Relaxed structures from a DFT study of B on O's site in GeO2 (P3121)

They can include metastable forms and reference structures, such as a clean host or a free molecule. Learned potentials proposed many of the starting structures, and made any amorphous part.

A periodic cell (BGe24O47, charge +2, atomic moments summing to 0.8 μB), relaxed in r2SCAN:
72
Lattice="-4.9875 -8.6387 0 -9.9751 0 0 0 0 -11.3487" pbc="T T T"
Ge -6.252 -2.073 -11.286
O -4.176 -4.519 -10.997
O -1.718 -0.305 -10.96
O -9.423 -4.667 -10.943
O -6.906 -0.463 -10.822
O -8.827 -7.257 -9.98
O -6.457 -3.295 -10.019
O -13.872 -7.064 -9.764
O -11.233 -2.825 -9.834
Ge -7.392 -8.157 -9.583
Ge -10.285 -4.255 -9.456
Ge -12.797 -8.589 -9.419
Ge -5.029 -4.242 -9.402
O -11.365 -5.548 -8.944
O -4.086 -2.774 -8.88
O -8.945 -1.152 -8.83
O -6.192 -7.07 -8.746
B -4.867 -6.465 -8.678
O -11.76 -8.187 -8.071
O -9.177 -3.948 -8.112
O -2.612 -0.404 -8.02
Ge -11.085 -6.634 -7.586
Ge -8.585 -2.384 -7.586
Ge -3.389 -2.017 -7.511
O -4.446 -6.705 -7.332
O -6.891 -2.572 -7.161
O -9.429 -6.91 -7.121
O -1.989 -2.889 -6.893
Ge -6.227 -7.903 -6.843
O -11.902 -5.969 -6.16
O -9.447 -1.75 -6.16
O -4.42 -1.56 -6.165
O -6.948 -6.461 -6.1
Ge -3.61 -6.179 -5.769
Ge -6.091 -1.908 -5.724
Ge -8.653 -6.378 -5.632
Ge -11.043 -2.18 -5.563
O -4.348 -4.683 -5.262
O -6.797 -0.368 -5.257
O -1.815 -0.555 -5.211
O -9.216 -4.796 -5.117
O -13.978 -7.454 -4.61
O -8.939 -7.505 -4.3
O -6.32 -2.985 -4.344
O -11.249 -3.107 -4.115
Ge -7.909 -0.071 -3.925
Ge -5.315 -4.323 -3.804
Ge -10.224 -4.48 -3.688
Ge -2.856 -0.122 -3.749
O -8.912 -1.423 -3.4
O -11.366 -5.748 -3.273
O -6.363 -5.659 -3.319
O -3.832 -1.47 -3.239
O -11.984 -8.343 -2.456
O -6.746 -8.308 -2.456
O -4.297 -4.042 -2.39
O -9.201 -4.057 -2.325
Ge -11.219 -6.869 -1.917
Ge -6.211 -6.719 -1.915
Ge -8.651 -2.417 -1.948
Ge -3.732 -2.481 -1.776
O -6.98 -2.614 -1.453
O -9.529 -7.047 -1.447
O -4.559 -6.99 -1.333
O -2.054 -2.712 -1.293
O -7.051 -6.093 -0.484
O -9.471 -1.714 -0.549
O -11.965 -6.246 -0.431
O -4.582 -1.73 -0.424
Ge -8.771 -6.214 -0.092
Ge -3.692 -6.121 -0.083
Ge -1.147 -1.94 -0.005

A periodic cell (BGe54O107, charge -1), relaxed in r2SCAN:
162
Lattice="7.4813 -4.3193 -11.3487 0 8.6387 -11.3487 7.4813 4.3193 11.3487" pbc="T T T"
O 7.943 5.848 -18.384
O 8.041 2.626 -17.523
Ge 6.386 2.344 -16.997
O 5.745 3.911 -16.51
O 6.208 1.312 -15.582
O 8.648 5.646 -15.597
Ge 7.176 -0.068 -15.054
Ge 4.721 4.289 -15.126
Ge 9.698 4.316 -15.141
O 8.701 2.94 -14.696
O 11.187 7.265 -14.681
O 6.087 7.332 -14.636
O 8.211 0.364 -13.681
O 5.714 4.699 -13.724
O 10.693 4.672 -13.723
Ge 11.331 6.243 -13.251
Ge 8.849 1.943 -13.244
Ge 6.299 6.285 -13.227
O 5.568 1.69 -12.666
O 3.027 6.03 -12.745
O 7.974 6.039 -12.747
O 7.685 -2.401 -12.569
O 8.044 2.807 -11.929
O 10.495 6.973 -11.879
O 5.48 7.006 -11.836
Ge 8.747 -1.727 -11.353
Ge 11.355 2.421 -11.352
Ge 6.399 2.552 -11.355
Ge 8.829 6.735 -11.368
Ge 13.833 6.699 -11.348
Ge 3.804 6.778 -11.344
O 10.758 4.011 -10.88
O 5.656 4.1 -10.939
O 3.136 8.347 -10.905
O 8.167 8.291 -10.894
O 8.439 -0.071 -10.827
O 13.225 8.256 -10.816
O 5.501 -1.439 -10.318
O 13.668 5.627 -9.952
O 8.672 5.674 -9.964
O 8.621 -2.815 -9.933
O 11.212 1.416 -9.906
O 6.369 1.649 -9.856
O 3.636 5.737 -9.923
Ge 4.699 4.4 -9.479
Ge 9.748 4.37 -9.474
Ge 12.11 8.534 -9.456
Ge 7.19 8.671 -9.478
Ge 2.146 8.761 -9.497
Ge 7.376 0.241 -9.396
B 6.152 -1.322 -9.203
O 8.734 3.03 -8.971
O 3.675 3.06 -8.975
O 11.137 7.132 -9.015
O 6.17 7.334 -8.963
O 1.14 7.401 -8.987
O 3.432 0.35 -8.237
O 5.736 4.719 -8.085
O 8.218 9.018 -8.086
O 3.206 9.054 -8.117
O 8.388 0.492 -7.961
O 10.712 4.64 -8.015
O 13.052 8.797 -7.974
Ge 6.253 -2.545 -7.578
Ge 3.914 1.939 -7.629
Ge 1.385 6.324 -7.605
Ge 6.374 6.274 -7.567
Ge 8.987 2.064 -7.51
Ge 11.381 6.195 -7.537
O 5.589 1.733 -7.112
O 10.663 1.803 -7.056
O 8.044 6.012 -7.077
O 3.055 6.072 -7.104
O 13.041 5.924 -7.028
O 10.441 -1.702 -6.185
O 3.083 2.563 -6.192
O 10.551 6.935 -6.164
O 5.55 6.96 -6.163
O 5.539 -1.858 -6.08
O 13.144 2.622 -6.109
O 8.091 2.735 -6.134
Ge 8.767 -1.99 -5.704
Ge 1.411 2.379 -5.661
Ge 6.408 2.419 -5.704
Ge 3.873 6.723 -5.68
Ge 8.881 6.678 -5.67
Ge 3.852 -2.001 -5.65
Ge 11.465 2.417 -5.614
O 3.217 -0.419 -5.203
O 8.146 -0.415 -5.211
O 5.738 3.971 -5.204
O 8.244 8.247 -5.19
O 3.247 8.291 -5.188
O 0.741 3.907 -5.103
O 10.791 3.972 -5.142
O 1.192 1.312 -4.273
O 11.187 1.31 -4.273
O 6.175 1.354 -4.315
O 3.683 5.645 -4.295
O 8.698 5.622 -4.269
O 6.177 9.932 -4.287
O 11.096 9.892 -4.259
Ge 2.196 -0.047 -3.811
Ge 7.165 -0.01 -3.803
Ge 12.231 -0.022 -3.772
Ge 4.717 4.306 -3.804
Ge 9.739 4.293 -3.758
Ge 7.221 8.606 -3.798
O 3.664 2.973 -3.341
O 8.686 2.974 -3.278
O 6.185 7.269 -3.314
O 11.189 7.261 -3.282
O 8.642 11.573 -3.328
O 13.503 3.04 -3.186
O 3.173 0.346 -2.393
O 8.158 0.355 -2.396
O 13.284 0.355 -2.428
O 5.712 4.663 -2.387
O 10.763 4.66 -2.367
O 8.217 8.968 -2.382
Ge 3.788 1.926 -1.919
Ge 8.851 1.897 -1.873
Ge 6.361 6.226 -1.898
Ge 11.39 6.222 -1.872
Ge 8.836 10.544 -1.904
Ge 13.437 1.999 -1.7
O 10.499 1.581 -1.419
O 5.447 1.682 -1.394
O 3.035 6.016 -1.376
O 8.03 5.984 -1.4
O 5.513 10.314 -1.384
O 2.932 2.645 -0.569
O 7.965 2.627 -0.526
O 10.54 6.94 -0.503
O 5.544 6.955 -0.515
O 8.021 11.245 -0.506
Ge 11.537 2.25 -0.063
Ge 6.302 2.398 -0.028
Ge 8.872 6.682 -0.012
O 10.632 3.77 0.307
O 5.685 3.974 0.467
O 8.243 8.251 0.48
O 11.023 1.12 1.264
O 6.139 1.362 1.399
O 8.759 5.618 1.385
Ge 9.806 4.25 1.777
Ge 4.733 4.364 1.902
Ge 7.253 8.64 1.889
O 8.69 3.038 2.404
O 3.672 3.053 2.394
O 6.227 7.305 2.398
O 5.78 4.69 3.288
O 8.275 9.055 3.265
Ge 8.858 1.94 3.765
Ge 3.83 1.966 3.777
Ge 6.423 6.247 3.798
O 5.495 1.681 4.273
O 10.526 1.68 4.257
O 8.103 6.02 4.259
O 8.021 2.597 5.174
Ge 6.347 2.361 5.662
O 5.718 3.927 6.139

A periodic cell (BGe54O107, charge +1), relaxed in r2SCAN:
162
Lattice="7.4813 -4.3193 -11.3487 0 8.6387 -11.3487 7.4813 4.3193 11.3487" pbc="T T T"
O 7.74 5.782 -18.084
Ge 5.999 5.452 -17.985
O 7.951 2.584 -17.576
Ge 6.306 2.258 -17.079
O 5.732 3.932 -16.628
O 3.8 5.825 -15.709
O 6.105 1.318 -15.611
O 8.678 5.711 -15.44
Ge 4.691 4.431 -15.164
Ge 7.16 -0.005 -15.096
Ge 9.683 4.318 -15.052
O 6.191 7.34 -14.656
O 8.627 2.987 -14.603
O 11.146 7.264 -14.615
O 5.798 4.706 -13.824
O 8.204 0.353 -13.729
O 10.748 4.629 -13.682
Ge 6.398 6.263 -13.254
Ge 8.839 1.913 -13.213
Ge 11.363 6.212 -13.209
O 5.588 1.788 -12.846
O 3.087 5.979 -12.756
O 8.055 6.014 -12.735
O 8.046 2.584 -11.794
O 5.57 6.935 -11.85
O 10.544 6.889 -11.797
Ge 3.897 6.697 -11.358
Ge 6.362 2.311 -11.332
Ge 8.87 6.657 -11.304
O 8.119 -0.442 -10.866
O 13.211 8.216 -10.858
O 3.25 8.255 -10.871
O 5.798 3.915 -10.827
O 10.657 3.87 -10.837
O 8.267 8.231 -10.8
O 6.037 1.144 -10.073
O 8.664 -3.032 -9.954
O 13.677 5.612 -9.956
Ge 6.58 -0.606 -9.87
O 11.146 1.276 -9.945
O 3.726 5.649 -9.944
O 8.614 5.564 -9.937
Ge 9.606 4.192 -9.463
Ge 4.779 4.331 -9.46
Ge 2.208 8.587 -9.482
Ge 12.22 8.511 -9.428
Ge 7.245 8.634 -9.418
O 8.542 2.858 -8.977
O 3.725 2.999 -8.97
O 1.197 7.218 -9.022
O 11.12 7.198 -8.998
O 6.168 7.321 -8.944
O 13.313 8.74 -8.065
O 10.585 4.567 -8.033
O 5.717 4.69 -8.006
O 3.173 8.936 -8.038
O 8.243 9.02 -8.011
O 7.447 0.576 -7.624
Ge 3.724 1.97 -7.566
Ge 11.256 6.132 -7.594
Ge 1.35 6.196 -7.595
Ge 8.574 1.97 -7.463
Ge 6.312 6.282 -7.526
B 6.164 0.442 -7.135
O 12.925 5.863 -7.079
O 10.206 1.53 -6.987
O 2.995 5.969 -7.019
O 7.978 6.037 -7.03
O 5.544 -0.691 -6.864
O 5.46 1.725 -6.897
O 12.83 2.551 -6.256
O 10.357 -1.702 -6.245
O 2.955 2.671 -6.169
O 10.508 6.912 -6.197
O 7.901 2.94 -6.133
O 5.46 6.992 -6.148
Ge 4.155 -1.788 -5.865
Ge 11.186 2.286 -5.703
Ge 1.285 2.359 -5.65
Ge 8.839 6.737 -5.663
Ge 3.787 6.761 -5.654
Ge 8.762 -1.989 -5.583
Ge 6.323 2.619 -5.469
O 8.182 -0.37 -5.152
O 3.391 -0.301 -5.24
O 0.645 3.924 -5.177
O 10.635 3.892 -5.229
O 3.121 8.325 -5.188
O 8.243 8.315 -5.177
O 5.498 4.093 -5.139
O 1.221 1.257 -4.285
O 8.672 5.685 -4.252
O 6.172 9.991 -4.26
O 11.088 1.287 -4.248
O 6.193 1.4 -4.222
O 3.567 5.787 -4.186
Ge 2.33 -0.052 -3.848
Ge 12.158 -0.025 -3.764
Ge 9.709 4.34 -3.796
Ge 7.222 8.667 -3.776
Ge 7.238 0.051 -3.726
Ge 4.558 4.443 -3.658
O 11.168 7.387 -3.357
O 8.669 3.017 -3.26
O 13.637 2.953 -3.276
O 6.195 7.315 -3.3
O 8.76 11.586 -3.345
O 3.623 3.018 -3.248
O 3.292 0.347 -2.416
O 13.184 0.338 -2.368
O 5.7 4.723 -2.352
O 10.774 4.731 -2.445
O 8.241 9.002 -2.373
O 8.249 0.392 -2.337
Ge 11.391 6.308 -1.959
Ge 3.873 1.916 -1.88
Ge 13.879 1.878 -1.894
Ge 8.883 1.963 -1.86
Ge 6.367 6.285 -1.877
Ge 8.901 10.568 -1.911
O 0.583 1.634 -1.407
O 5.56 1.69 -1.414
O 10.55 1.655 -1.384
O 3.041 5.958 -1.408
O 8.037 5.998 -1.408
O 5.565 10.299 -1.408
O 3.07 2.594 -0.465
O 8.052 2.636 -0.46
O 13.042 2.586 -0.473
O 10.559 6.944 -0.534
O 5.521 6.965 -0.485
O 8.061 11.272 -0.523
Ge 11.361 2.297 0.036
Ge 1.387 2.369 0.004
Ge 6.373 2.363 0.006
Ge 3.858 6.65 0.002
Ge 8.889 6.704 -0.034
Ge 6.4 10.986 -0.013
O 5.715 3.921 0.483
O 10.749 3.879 0.503
O 8.24 8.254 0.481
O 6.2 1.311 1.409
O 8.707 5.65 1.374
O 11.255 1.282 1.473
Ge 4.681 4.24 1.875
Ge 9.695 4.286 1.86
Ge 7.207 8.577 1.876
O 6.155 7.25 2.349
O 3.638 2.913 2.364
O 8.654 2.976 2.374
O 5.672 4.616 3.291
O 10.693 4.706 3.271
O 8.205 8.936 3.294
Ge 3.79 1.875 3.788
Ge 8.874 1.961 3.814
Ge 6.282 6.195 3.758
O 10.569 1.813 4.239
O 5.454 1.663 4.316
O 7.945 5.985 4.298
O 7.988 2.669 5.167
Ge 6.324 2.392 5.668
O 5.662 3.95 6.16

A periodic cell (BGe54O107, charge +3), relaxed in r2SCAN:
162
Lattice="7.4813 -4.3193 -11.3487 0 8.6387 -11.3487 7.4813 4.3193 11.3487" pbc="T T T"
O 5.961 5.032 -19.773
O 8.041 2.64 -17.469
Ge 6.354 2.448 -17.008
O 5.694 4.036 -16.623
O 8.662 5.663 -15.705
O 3.908 5.884 -15.659
O 6.076 1.475 -15.553
Ge 9.688 4.332 -15.164
Ge 4.758 4.399 -15.178
Ge 7.079 0.121 -15.047
O 6.246 7.28 -14.696
O 11.174 7.311 -14.662
O 8.635 3.024 -14.63
O 10.7 4.688 -13.764
O 8.189 0.406 -13.713
O 5.742 4.696 -13.745
Ge 11.368 6.236 -13.275
Ge 6.391 6.256 -13.262
Ge 8.854 1.969 -13.231
O 3.042 6.087 -12.856
O 8.057 6.008 -12.773
O 5.513 1.683 -12.747
O 10.57 6.946 -11.861
O 5.537 7.012 -11.901
O 8.025 2.588 -11.794
Ge 3.843 6.817 -11.477
Ge 8.893 6.716 -11.389
Ge 6.35 2.329 -11.339
O 13.188 8.255 -10.984
O 8.361 -0.325 -10.937
O 5.74 3.916 -10.873
O 10.729 3.964 -10.901
O 8.212 8.275 -10.927
O 3.129 8.353 -10.94
O 11.167 1.331 -9.961
O 8.706 5.698 -9.958
O 3.682 5.787 -10.043
O 8.596 -2.957 -9.903
O 6.176 1.209 -9.937
O 13.646 5.671 -9.943
Ge 4.743 4.49 -9.56
Ge 12.245 8.689 -9.561
Ge 7.324 -0.073 -9.525
Ge 9.749 4.363 -9.491
Ge 7.207 8.594 -9.517
Ge 2.255 8.601 -9.438
O 3.601 3.185 -9.072
O 8.684 3.047 -8.993
O 6.171 7.266 -8.999
O 1.134 7.364 -8.926
O 11.233 7.441 -8.889
Ge 7.195 -2.378 -8.607
O 8.234 0.4 -8.085
O 5.659 4.694 -8.069
O 10.78 4.73 -8.108
O 8.232 8.949 -8.118
O 3.282 9.022 -8.092
O 3.437 0.58 -7.969
Ge 8.891 1.969 -7.627
Ge 3.575 2.415 -7.552
Ge 6.368 6.247 -7.566
Ge 11.386 6.287 -7.563
Ge 1.342 6.266 -7.537
O 8.114 -2.67 -7.151
B 4.612 0.281 -7.147
O 10.53 1.726 -7.076
O 3.035 6.037 -7.111
O 8.034 5.97 -7.088
O 13.064 6.065 -7.082
O 5.164 1.576 -6.915
O 5.058 -0.886 -6.708
O 7.914 2.625 -6.295
O 10.581 -1.664 -6.199
O 13.038 2.589 -6.156
O 5.542 6.916 -6.161
O 10.532 6.938 -6.164
O 2.855 2.863 -6.066
Ge 8.902 -1.928 -5.753
Ge 3.752 -1.794 -5.748
Ge 11.358 2.4 -5.666
Ge 3.857 6.719 -5.695
Ge 8.852 6.707 -5.701
Ge 6.368 2.349 -5.586
Ge 1.158 2.496 -5.583
O 8.191 -0.379 -5.292
O 3.004 -0.269 -5.256
O 5.581 3.863 -5.264
O 10.713 3.968 -5.202
O 0.525 4.061 -5.162
O 3.221 8.281 -5.216
O 8.194 8.275 -5.242
O 6.169 1.23 -4.276
O 11.15 1.324 -4.287
O 3.648 5.647 -4.303
O 8.651 5.673 -4.284
O 6.151 9.943 -4.268
O 1.085 1.446 -4.177
Ge 7.313 -0.05 -3.797
Ge 12.209 0.003 -3.806
Ge 2.105 0.067 -3.759
Ge 4.687 4.338 -3.784
Ge 9.713 4.36 -3.798
Ge 7.209 8.613 -3.809
O 3.672 2.99 -3.278
O 8.658 3.016 -3.337
O 6.205 7.27 -3.288
O 11.131 7.45 -3.308
O 8.579 11.668 -3.301
O 13.559 3.077 -3.206
O 3.244 0.357 -2.441
O 8.329 0.373 -2.428
O 13.228 0.387 -2.412
O 5.786 4.657 -2.447
O 10.709 4.77 -2.402
O 8.263 8.987 -2.438
Ge 3.924 1.895 -1.921
Ge 13.844 1.938 -1.89
Ge 8.883 1.97 -1.932
Ge 6.393 6.219 -1.884
Ge 11.346 6.346 -1.939
Ge 8.819 10.571 -1.93
O 10.584 1.836 -1.482
O 0.563 1.655 -1.403
O 5.597 1.666 -1.439
O 3.044 6.007 -1.415
O 5.558 10.274 -1.444
O 8.041 5.935 -1.311
O 3.118 2.52 -0.464
O 8.082 2.609 -0.49
O 5.555 6.906 -0.495
O 10.543 6.989 -0.499
O 8.04 11.217 -0.485
O 13.106 2.561 -0.389
Ge 1.428 2.405 -0.082
Ge 6.394 2.373 -0.023
Ge 11.381 2.408 -0.033
Ge 3.875 6.709 -0.02
Ge 8.886 6.725 0.02
Ge 6.351 10.987 -0.042
O 5.75 3.941 0.448
O 8.219 8.272 0.502
O 10.899 3.998 0.602
O 11.132 1.347 1.347
O 6.195 1.327 1.388
O 8.863 5.732 1.522
Ge 4.738 4.32 1.848
Ge 9.771 4.296 1.895
Ge 7.197 8.654 1.893
O 3.688 2.991 2.346
O 6.178 7.302 2.368
O 8.745 3.041 2.483
O 5.763 4.663 3.25
O 8.234 9.015 3.284
Ge 8.82 1.846 3.804
Ge 3.926 1.954 3.755
Ge 6.346 6.238 3.762
O 10.506 1.63 4.285
O 5.584 1.683 4.253
O 8.037 6.061 4.29
O 8.037 2.576 5.196
Ge 6.357 2.367 5.69
O 5.755 3.953 6.152

A periodic cell (BGe54O107, atomic moments summing to 0.7 μB), relaxed in r2SCAN:
162
Lattice="7.4813 -4.3193 -11.3487 0 8.6387 -11.3487 7.4813 4.3193 11.3487" pbc="T T T"
O 7.899 5.883 -18.476
O 8.016 2.649 -17.537
Ge 6.358 2.376 -17.016
O 5.714 3.937 -16.527
O 8.622 5.64 -15.661
O 6.207 1.353 -15.585
O 3.689 5.665 -15.598
Ge 9.691 4.336 -15.168
Ge 7.255 0.011 -15.144
Ge 4.724 4.325 -15.121
O 8.71 2.955 -14.702
O 6.225 7.347 -14.608
O 11.184 7.327 -14.613
O 8.244 0.379 -13.728
O 5.738 4.701 -13.727
O 10.682 4.691 -13.747
Ge 8.897 1.947 -13.263
Ge 11.333 6.24 -13.233
Ge 6.365 6.265 -13.222
O 5.577 1.721 -12.709
O 3.019 6.008 -12.722
O 8.024 5.973 -12.719
O 8.087 2.748 -11.912
O 10.512 6.924 -11.823
O 5.521 6.97 -11.837
Ge 6.437 2.484 -11.362
Ge 8.855 6.631 -11.308
Ge 3.851 6.72 -11.339
Ge 13.808 6.709 -11.344
O 8.563 -0.197 -10.962
O 5.741 4.028 -10.875
O 3.187 8.287 -10.892
O 10.767 3.944 -10.848
O 8.211 8.201 -10.84
O 13.07 8.227 -10.81
O 8.673 -2.881 -10.023
O 11.255 1.323 -9.951
O 6.376 1.437 -9.958
O 8.674 5.561 -9.914
O 3.671 5.667 -9.931
O 13.668 5.664 -9.927
Ge 7.407 0.025 -9.598
B 6.137 -1.562 -9.506
Ge 4.729 4.34 -9.46
Ge 7.203 8.598 -9.45
Ge 2.176 8.696 -9.503
Ge 9.742 4.239 -9.438
Ge 12.044 8.373 -9.368
O 8.735 2.873 -8.988
O 3.716 2.983 -8.977
O 11.089 6.968 -8.958
O 6.161 7.271 -8.96
O 1.139 7.369 -8.987
O 8.296 0.301 -8.08
O 3.208 9.02 -8.112
O 10.695 4.483 -7.963
O 5.726 4.671 -8.039
O 8.185 8.979 -8.033
O 13.027 8.721 -7.941
Ge 6.208 -2.581 -7.69
Ge 8.923 1.853 -7.553
Ge 3.912 1.954 -7.554
Ge 1.376 6.304 -7.59
Ge 11.339 6.044 -7.467
Ge 6.367 6.233 -7.545
O 5.576 1.677 -7.063
O 3.047 6.06 -7.093
O 10.579 1.609 -7.006
O 13.025 5.875 -7.008
O 8.039 5.997 -7.05
O 5.512 -1.78 -6.248
O 10.418 -1.733 -6.223
O 8.095 2.591 -6.173
O 13.058 2.605 -6.157
O 3.087 2.653 -6.163
O 5.552 6.948 -6.154
O 10.539 6.849 -6.117
Ge 8.733 -1.995 -5.772
Ge 3.864 -1.95 -5.678
Ge 1.413 2.413 -5.674
Ge 6.423 2.373 -5.676
Ge 3.872 6.72 -5.679
Ge 11.395 2.36 -5.634
Ge 8.855 6.668 -5.635
O 3.244 -0.369 -5.217
O 8.182 -0.404 -5.243
O 10.775 3.942 -5.16
O 0.787 3.988 -5.204
O 5.8 3.953 -5.204
O 3.249 8.293 -5.202
O 8.257 8.253 -5.158
O 1.244 1.354 -4.273
O 3.712 5.636 -4.292
O 6.152 9.953 -4.263
O 6.257 1.348 -4.245
O 11.23 1.361 -4.181
O 8.678 5.597 -4.24
Ge 2.272 0.011 -3.792
Ge 7.299 0.005 -3.773
Ge 4.777 4.321 -3.812
Ge 7.223 8.645 -3.778
Ge 12.259 -0.003 -3.745
Ge 9.782 4.315 -3.748
O 13.729 2.952 -3.374
O 3.757 2.974 -3.318
O 6.204 7.294 -3.3
O 11.159 7.325 -3.255
O 8.693 11.663 -3.282
O 8.796 2.954 -3.226
O 3.351 0.338 -2.429
O 8.396 0.329 -2.414
O 13.397 0.309 -2.431
O 5.779 4.674 -2.4
O 8.214 9.035 -2.372
O 10.782 4.698 -2.346
Ge 4.016 1.893 -1.947
Ge 9.02 1.878 -1.851
Ge 13.901 1.947 -1.895
Ge 6.401 6.24 -1.898
Ge 11.389 6.273 -1.857
Ge 8.838 10.605 -1.879
O 5.698 1.679 -1.463
O 0.675 1.774 -1.452
O 3.084 6.009 -1.409
O 8.074 6.01 -1.395
O 5.518 10.296 -1.382
O 10.707 1.693 -1.256
O 3.245 2.552 -0.502
O 5.584 6.934 -0.498
O 7.989 11.314 -0.496
O 8.163 2.504 -0.433
O 10.555 6.925 -0.441
Ge 1.541 2.486 -0.085
Ge 6.454 2.347 -0.012
Ge 3.911 6.697 -0.009
Ge 8.867 6.728 0.008
Ge 11.159 2.209 0.37
O 5.837 3.924 0.476
O 8.229 8.299 0.475
O 10.571 3.838 0.608
O 12.924 2.541 0.72
O 6.187 1.301 1.386
O 8.63 5.705 1.437
O 10.829 0.98 1.578
Ge 4.805 4.298 1.866
Ge 7.235 8.653 1.895
Ge 9.61 4.368 1.997
O 3.721 3.002 2.354
O 6.198 7.325 2.396
O 8.586 3.023 2.476
O 5.805 4.671 3.274
O 10.753 4.702 3.3
O 8.269 9.037 3.27
Ge 3.834 1.938 3.759
Ge 8.806 1.903 3.828
Ge 6.396 6.249 3.784
O 5.496 1.674 4.278
O 10.481 1.671 4.296
O 8.076 6.025 4.273
O 7.999 2.585 5.236
Ge 6.312 2.369 5.678
O 5.67 3.94 6.125

A periodic cell (BGe54O107, charge +2, atomic moments summing to 0.8 μB), relaxed in r2SCAN:
162
Lattice="7.4813 -4.3193 -11.3487 0 8.6387 -11.3487 7.4813 4.3193 11.3487" pbc="T T T"
Ge 6.173 5.334 -18.176
O 7.868 5.828 -18.204
O 7.951 2.591 -17.668
Ge 6.322 2.219 -17.16
O 5.783 3.959 -16.778
O 4.13 6.029 -15.908
O 6.089 1.424 -15.617
O 8.672 5.687 -15.506
Ge 4.818 4.53 -15.295
Ge 7.106 0.065 -15.089
Ge 9.706 4.315 -15.096
O 8.639 3.004 -14.62
O 11.164 7.293 -14.627
O 5.893 4.751 -13.935
O 8.225 0.369 -13.773
O 10.788 4.634 -13.745
Ge 11.405 6.208 -13.25
Ge 6.478 6.284 -13.277
Ge 8.868 1.923 -13.24
O 5.611 1.856 -12.926
O 3.138 6.041 -12.851
O 8.136 6.022 -12.778
O 5.632 6.877 -11.852
O 8.068 2.566 -11.81
O 10.609 6.839 -11.801
Ge 6.375 2.305 -11.38
Ge 3.941 6.687 -11.409
Ge 8.929 6.617 -11.313
O 13.182 8.168 -10.967
O 10.632 3.832 -10.858
O 5.819 3.905 -10.86
O 3.314 8.251 -10.909
O 8.101 -0.46 -10.848
O 8.34 8.199 -10.811
O 6.019 1.129 -10.137
O 8.687 -3.065 -9.992
O 11.162 1.257 -9.972
O 8.605 5.512 -9.969
O 3.729 5.622 -10.012
O 13.7 5.606 -9.998
Ge 6.541 -0.613 -9.893
Ge 9.568 4.119 -9.487
Ge 4.799 4.328 -9.499
Ge 12.206 8.417 -9.53
Ge 2.26 8.571 -9.527
Ge 7.302 8.618 -9.449
O 1.243 7.202 -9.079
O 8.49 2.785 -9.002
O 3.75 2.994 -8.989
O 11.108 7.14 -9.021
O 6.192 7.34 -8.962
O 13.402 8.632 -8.228
O 10.555 4.5 -8.061
O 3.209 8.923 -8.072
O 8.325 9.027 -8.054
O 5.732 4.692 -8.044
Ge 1.384 6.177 -7.658
Ge 3.653 2.028 -7.552
Ge 11.233 6.061 -7.621
Ge 6.325 6.283 -7.558
O 7.321 0.522 -7.544
Ge 8.498 1.918 -7.475
O 12.913 5.804 -7.123
O 3.022 5.961 -7.063
O 8 6.059 -7.084
B 6.063 0.4 -7.024
O 10.128 1.477 -6.997
O 5.351 1.66 -6.817
O 5.485 -0.767 -6.62
O 10.434 -1.706 -6.264
O 12.769 2.553 -6.316
O 2.863 2.771 -6.191
O 7.843 2.943 -6.184
O 10.521 6.889 -6.231
O 5.482 6.976 -6.167
Ge 3.935 -1.444 -5.891
Ge 11.131 2.276 -5.751
Ge 1.193 2.454 -5.67
Ge 3.8 6.767 -5.698
Ge 8.841 6.756 -5.704
Ge 8.837 -1.972 -5.609
Ge 6.298 2.625 -5.456
O 10.59 3.889 -5.29
O 8.239 -0.368 -5.165
O 3.154 -0.037 -5.23
O 0.501 4.01 -5.236
O 5.459 4.093 -5.165
O 3.118 8.327 -5.248
O 8.257 8.34 -5.217
O 11.074 1.293 -4.285
O 8.651 5.709 -4.295
O 6.194 10.017 -4.292
O 6.232 1.393 -4.223
O 1.08 1.454 -4.217
O 3.554 5.809 -4.221
Ge 12.171 0 -3.802
Ge 2.171 0.148 -3.754
Ge 9.716 4.387 -3.842
Ge 7.239 8.691 -3.809
Ge 7.315 0.073 -3.728
Ge 4.553 4.484 -3.668
O 11.214 7.564 -3.454
O 8.746 11.656 -3.361
O 6.243 -1.232 -3.277
O 8.697 3.069 -3.264
O 6.208 7.357 -3.308
O 3.639 3.051 -3.24
O 13.562 3.056 -3.223
O 10.82 4.855 -2.556
O 3.249 0.432 -2.394
O 8.33 0.426 -2.353
O 13.218 0.386 -2.43
O 5.723 4.753 -2.389
O 8.297 9.039 -2.437
Ge 11.429 6.435 -2.074
Ge 13.89 1.92 -1.91
Ge 3.901 1.976 -1.854
Ge 8.942 2.005 -1.88
Ge 6.391 6.312 -1.898
Ge 8.929 10.604 -1.948
O 5.618 10.276 -1.484
O 0.599 1.665 -1.437
O 5.587 1.709 -1.421
O 10.617 1.721 -1.42
O 3.07 5.952 -1.445
O 8.063 6.013 -1.441
O 10.591 7.034 -0.634
O 8.11 2.65 -0.47
O 5.54 6.971 -0.498
O 8.101 11.274 -0.542
O 3.078 2.648 -0.45
O 13.092 2.55 -0.421
Ge 8.941 6.741 -0.096
Ge 6.434 10.95 -0.073
Ge 11.395 2.281 0.05
Ge 1.396 2.373 -0.003
Ge 6.431 2.371 -0.011
Ge 3.877 6.634 -0.022
O 8.258 8.271 0.434
O 5.754 3.921 0.461
O 10.827 3.872 0.537
O 8.801 5.704 1.333
O 6.27 1.306 1.381
O 11.248 1.217 1.451
Ge 4.697 4.221 1.84
Ge 9.733 4.316 1.842
Ge 7.223 8.561 1.835
O 3.663 2.883 2.323
O 8.666 3.019 2.339
O 6.169 7.234 2.305
O 5.676 4.596 3.263
O 10.69 4.728 3.301
O 8.223 8.917 3.255
Ge 6.249 6.189 3.727
Ge 3.838 1.858 3.751
Ge 8.871 1.991 3.763
O 10.594 1.938 4.219
O 5.505 1.658 4.274
O 7.907 5.992 4.303
O 8.014 2.677 5.138
Ge 6.34 2.414 5.635
O 5.674 3.97 6.12
